Cubic Ca3SiO5 from first principles

Ca3SiO5 was derived from Ba3SiO5 (P-43m) by replacing Ba by Ca.

The geometry is from HSE06 (VASP, 520 eV cutoff) under symmetry constraints. Single-point runs followed with G0W0@HSE06 (VASP). Values from r2SCAN (VASP) and the machine-learned potential MACE-MPA-0+D3(BJ) follow a separate relaxation.

Computing times, on virtual CPUs of a shared AMD EPYC server
Method | k-points | One run
HSE06 (VASP) | 3×3×3 | not given
r2SCAN (VASP) | 4×4×4 | not given
TASK (GPAW) | 4×4×4 | 3 min on 2 CPUs
M05 (VASP) | 3×3×3 | not given
G0W0@HSE06 (VASP) | 2×2×2 | not given
evGW0@r2SCAN (VASP) | 2×2×2 | not given
G0W0+BSE (VASP) | 5×5×5 | not given
MACE-MPA-0+D3(BJ) | n/a | under 1 s on 1 CPU
One run is the wall time to compute the 9-atom cell from scratch, at fixed geometry with those k-points, plus any analysis of its bands, orbitals and charges, which differs between methods. Semilocal runs correct the energies, forces and stresses of HSE06 (VASP) for a coarse k-mesh, and a single run's time leaves them out. The time of a method with +BSE in its name includes its semilocal bands and screening, but not the run whose gap it borrows.

The G0W0@HSE06 gap is rough, as its basis and k-mesh aren't fully converged. The HSE06 k-mesh is coarse, which can put its gap about 0.05 eV off.

Property | Method and value
Band gap (eV) | HSE06 gives 4.91, G0W0@HSE06 gives 5.80, r2SCAN gives 3.93
Formation energy (eV/atom) | HSE06 gives −3.070, r2SCAN gives −3.234, MACE-MPA-0+D3(BJ) gives −3.213
Volume per atom (Å³) | HSE06 gives 13.70, r2SCAN gives 13.69, MACE-MPA-0+D3(BJ) gives 13.66
Bulk modulus (GPa) | MACE-MPA-0+D3(BJ) gives 110
Harmonic-mean electron mass (m_e) | r2SCAN gives 0.453
Shear modulus (GPa) | MACE-MPA-0+D3(BJ) gives 45

In HSE06 the gap is nearly direct; the valence edge is mainly O p; the conduction edge is mainly O s and Ca s. The self-consistent evGW0@r2SCAN in the program VASP gives a band gap of 5.62 eV. Excitons were added by the Bethe-Salpeter equation (G0W0+BSE, in VASP), on PBEsol bands moved rigidly to the gap of G0W0@HSE06. The equation's k-mesh and limited bands can put its refractive index 5% off, or 10% near the absorption edge. Too narrow a borrowed gap puts the excitons too low by as much, and an index too high. In G0W0+BSE, the mean refractive index at 589 nm is 1.83.

At 0 K, PBEsol in the program VASP finds no imaginary vibration at the zone centre, though MACE-MPA-0+D3(BJ) finds a vibration that is very soft or unstable.

Cubic, P-43m (No. 215), with a = 4.977 Å
O 1b (1/2, 1/2, 1/2), 4e (0.189, 0.189, 0.189)
Si 1a (0, 0, 0)
Ca 3c (0, 1/2, 1/2)

Ca has 6 O at 2.38 to 2.49 Å; Si has 4 O at 1.63 Å.